Trigonal PtMo2Te3Se3 from first principles

This crystal was derived from PtPd2Te3Se3 (R3; itself made from PdTe2 by substitution) by replacing Pd by Mo.

How was it computed?
Structure relaxed by r2SCAN+rVV10 in the program VASP. Relaxed separately: rev-vdW-DF2 (VASP).

Computing times, on virtual CPUs of a shared AMD EPYC server
Method | k-points | One run
r2SCAN+rVV10 (VASP) | 6×6×6 | not given
rev-vdW-DF2 (VASP) | 6×6×6 | not given
TM (VASP) | 6×6×6 | not given
PBEsol+DMFT (w2dynamics) | 6×6×6 | 21 min on 8 CPUs
One run is the wall time to compute the 9-atom cell from scratch, at fixed geometry with those k-points, plus any analysis of its bands, orbitals and charges, which differs between methods. DMFT's k-points and times are for primitive cells, which can have fewer atoms, and one run covers its bands and all the iterations of its loop.

The cell's proportions changed by 31% as it relaxed. A machine-learned potential finds that this structure, once disturbed, distorts and gains at least 159 meV per atom. The density of states is a broadened average over interpolated bands, and can be 20% or more from the value at the Fermi level itself.

Where are the atoms?
data_PtMo2Te3Se3
_symmetry_space_group_name_H-M 'R3'
_symmetry_Int_Tables_number 146
_cell_length_a 6.341
_cell_length_b 6.341
_cell_length_c 18.497
_cell_angle_alpha 90
_cell_angle_beta 90
_cell_angle_gamma 120
loop_
_atom_site_label
_atom_site_fract_x
_atom_site_fract_y
_atom_site_fract_z
Se1 0.3315 0.3407 0.2507
Mo1 0 0 0.9907
Mo2 0 0 0.3276
Te1 0.3364 0.0058 0.0879
Pt1 0 0 0.6658

What does the calculation predict?
Property | r2SCAN+rVV10 | rev-vdW-DF2
Formation energy (eV/atom) | −0.183 | −0.137
Volume per atom (Å³) | 23.85 | 23.38
Density of states at E_F (states/eV per atom) | 0.70 | 0.75

It has no band gap in r2SCAN+rVV10, and the states at the Fermi level are mainly Mo d. Dynamical mean-field theory (PBEsol+DMFT in w2dynamics; U = 3.2 eV and J = 0.53 eV on Mo d; a static U of 3 eV on Se p and 2 eV on Te p) describes the paramagnet at 600 K. Such results depend on U and J, and some true Mott insulators stay metals. The paramagnet is a metal whose quasiparticles are damped, so its mass enhancement is rough. It has a mass enhancement of 1.7 and unscreened d moments of up to 0.9 μB.